Relaxed structures: Cu2FeAlO4

In Cu2FeAlO4, every Fe atom was replaced by V, Mn or Co. Each began in the structure of Cu2FeAlO4, and the atoms and the lattice relaxed within its symmetry.

Cu2VAlO4 (P-3m1), spin-polarized, relaxed in PBEsol (VASP) (doubtful):
{"group": "P-3m1", "cell": {"a": 2.801, "c": 11.706}, "sites": [["Al", "1b", 0, 0, 0.5], ["Cu", "2d", "1/3", "2/3", 0.2568], ["O", "2d", "1/3", "2/3", 0.0993], ["O", "2d", "1/3", "2/3", 0.4163], ["V", "1a", 0, 0, 0]]}

Cu2MnAlO4 (P-3m1), spin-polarized, unstable to distortion according to a learned potential, relaxed in PBEsol (VASP) (doubtful):
{"group": "P-3m1", "cell": {"a": 2.832, "c": 11.428}, "sites": [["Al", "1b", 0, 0, 0.5], ["Cu", "2d", "1/3", "2/3", 0.2519], ["Mn", "1a", 0, 0, 0], ["O", "2d", "1/3", "2/3", 0.0911], ["O", "2d", "1/3", "2/3", 0.415]]}

Cu2CoAlO4 (P-3m1), relaxed in PBEsol (VASP):
{"group": "P-3m1", "cell": {"a": 2.837, "c": 11.241}, "sites": [["Al", "1b", 0, 0, 0.5], ["Co", "1a", 0, 0, 0], ["Cu", "2d", "1/3", "2/3", 0.2479], ["O", "2d", "1/3", "2/3", 0.0852], ["O", "2d", "1/3", "2/3", 0.4137]]}
